Crystal record: C24Cl16N2 (P21/c)

This crystal was built from C24H16N2 (P21/c) by replacing H by Cl.

How was it computed?
Structure relaxed by r2SCAN+D3(BJ) in our DFT code. Also run on that structure: the hybrid HSE06+D3(BJ) (our DFT code).

Computing times, on virtual CPUs of a shared Intel Xeon server
Method | k-points | One run
r2SCAN+D3(BJ) (our DFT code) | 1×3×2 | 54 s on 12 CPUs
r2SCAN+D3(BJ) (VASP) | 1×3×2 | not given
r2SCAN+rVV10 (our DFT code) | 1×3×2 | 53 s on 6 CPUs
DD-r2SCANH (our DFT code) | 1×2×1 | 1.8 min on 8 CPUs
HSE06+D3(BJ) (our DFT code) | 1×2×2 | 2.9 min on 8 CPUs
One run is the wall time to compute the 84-atom cell from scratch, at fixed geometry with those k-points, plus any analysis of its bands, orbitals and charges, which differs between methods. One run of DD-r2SCANH (our DFT code) leaves out the run for its permittivity. Semilocal runs correct the energies, forces and stresses of HSE06+D3(BJ) (our DFT code) for a coarse k-mesh, and a single run's time leaves them out.

An atom moved by 1.5 Å as the cell relaxed, so its bonds may not be those that it was built with. The cell's proportions changed by 48% as it relaxed. The formation energy's elemental references include diamond-cubic C. The HSE06+D3(BJ) k-mesh is coarse, which can put its gap about 0.05 eV off.

Where are the atoms?
Monoclinic, P21/c (No. 14), with a = 17.820 Å, b = 7.459 Å, c = 11.170 Å, β = 94.4°
Cl 4e (0.0772, 0.977, 0.0989), 4e (0.0291, 0.381, 0.1202), 4e (0.1216, 0.625, 0.3060), 4e (0.2605, 0.462, 0.4581), 4e (0.3711, 0.240, 0.2316), 4e (0.6633, 0.230, 0.3161), 4e (0.2016, 0.576, 0.0375), 4e (0.5116, 0.363, 0.3700)
C 4e (0.1275, 0.119, 0.1965), 4e (0.1038, 0.297, 0.2076), 4e (0.1453, 0.407, 0.2897), 4e (0.2086, 0.335, 0.3545), 4e (0.2287, 0.157, 0.3323), 4e (0.2973, 0.080, 0.3966), 4e (0.3677, 0.129, 0.3669), 4e (0.4346, 0.074, 0.4370), 4e (0.4269, 0.568, 0.0237), 4e (0.3525, 0.611, 0.0565), 4e (0.7097, 0.465, 0.0047), 4e (0.5065, 0.148, 0.4251)
N 4e (0.1878, 0.053, 0.2560)

What does the calculation predict?
Method | Band gap (eV) | Formation energy (eV/atom) | Volume per atom (Å³)
r2SCAN+D3(BJ) | 1.53 | −0.040 | 17.62
HSE06+D3(BJ) | 2.09 | n/a | n/a

In r2SCAN+D3(BJ) the gap is nearly direct; the valence edge is mainly C p and Cl p; the conduction edge is mainly C p. The hybrid DD-r2SCANH in our DFT code disagrees on the band gap, giving 3.09 eV.

What is known of its stability?
At 0 K, the machine-learned potential SevenNet-l3i5+D3(BJ) finds no imaginary vibration at the zone centre.